Relaxed structures: CaMgMn2Bi4

In CaMgMn2Bi4, every Mg atom was replaced by Al or Cd. Each began in the structure of CaMgMn2Bi4, and the atoms and the lattice relaxed within its symmetry.

CaAlMn2Bi4 (Pmm2), spin-polarized, unstable to distortion according to a learned potential, relaxed in r2SCAN (VASP) (doubtful: the result may have an error that comes from the set-up or the analysis):
{"group": "Pmm2", "cell": {"a": 4.468, "b": 4.468, "c": 10.927}, "sites": [["Al", "1a", 0, 0, 0.8417], ["Bi", "1a", 0, 0, 0.1474], ["Bi", "1b", 0, 0.5, 0.4974], ["Bi", "1c", 0.5, 0, 0.4976], ["Bi", "1d", 0.5, 0.5, 0.7989], ["Ca", "1d", 0.5, 0.5, 0.2564], ["Mn", "1b", 0, 0.5, 0.9803], ["Mn", "1c", 0.5, 0, 0.9804]]}

CaCdMn2Bi4 (Pmm2), spin-polarized, unstable to distortion according to a learned potential, relaxed in r2SCAN (VASP):
{"group": "Pmm2", "cell": {"a": 4.407, "b": 4.461, "c": 11.314}, "sites": [["Bi", "1a", 0, 0, 0.8466], ["Bi", "1b", 0, 0.5, 0.5225], ["Bi", "1c", 0.5, 0, 0.4615], ["Bi", "1d", 0.5, 0.5, 0.1715], ["Ca", "1d", 0.5, 0.5, 0.7411], ["Cd", "1a", 0, 0, 0.2387], ["Mn", "1b", 0, 0.5, 0.0085], ["Mn", "1c", 0.5, 0, 0.0097]]}

CaAlMn2Bi4 (Pmm2), held on the lattice of CaMgMn2Bi4, spin-polarized, relaxed in PBEsol (GPAW) (doubtful: the result may have an error that comes from the set-up or the analysis):
{"group": "Pmm2", "cell": {"a": 4.428, "b": 4.433, "c": 10.152}, "sites": [["Al", "1a", 0, 0, 0.8411], ["Bi", "1a", 0, 0, 0.1527], ["Bi", "1b", 0, 0.5, 0.5015], ["Bi", "1c", 0.5, 0, 0.5018], ["Bi", "1d", 0.5, 0.5, 0.7988], ["Ca", "1d", 0.5, 0.5, 0.2425], ["Mn", "1b", 0, 0.5, 0.9808], ["Mn", "1c", 0.5, 0, 0.9808]]}

CaAlMn2Bi4 (Pmm2), held on the lattice of CaMgMn2Bi4, spin-polarized, relaxed in r2SCAN (VASP) (doubtful: the result may have an error that comes from the set-up or the analysis):
{"group": "Pmm2", "cell": {"a": 4.464, "b": 4.464, "c": 10.993}, "sites": [["Al", "1a", 0, 0, 0.8421], ["Bi", "1a", 0, 0, 0.1466], ["Bi", "1b", 0, 0.5, 0.4972], ["Bi", "1c", 0.5, 0, 0.4973], ["Bi", "1d", 0.5, 0.5, 0.7991], ["Ca", "1d", 0.5, 0.5, 0.2575], ["Mn", "1b", 0, 0.5, 0.9801], ["Mn", "1c", 0.5, 0, 0.9801]]}
